Relaxed structures: PdNi

Films of PdNi with (110) faces were cut to different thicknesses. Each has the bulk's composition, and bare surfaces. Indices refer to the conventional cell of the ordered crystal (P4/mmm). On the cubic axes of the simpler crystal in which Ni and Pd aren't told apart, (110) is of the type {100}. The in-plane lattice was held at the bulk's, and all atoms relaxed.

The (110) surface of PdNi (P4/mmm), 3.8 Å film, spin-polarized, relaxed in PBEsol:
4
Lattice="3.5546 0 0 0 3.768 0 0 0 14.8825" pbc="T T F"
Pd 1.777 0 6.445
Ni 0 1.884 6.689
Ni 0 0 8.194
Pd 1.777 1.884 8.438
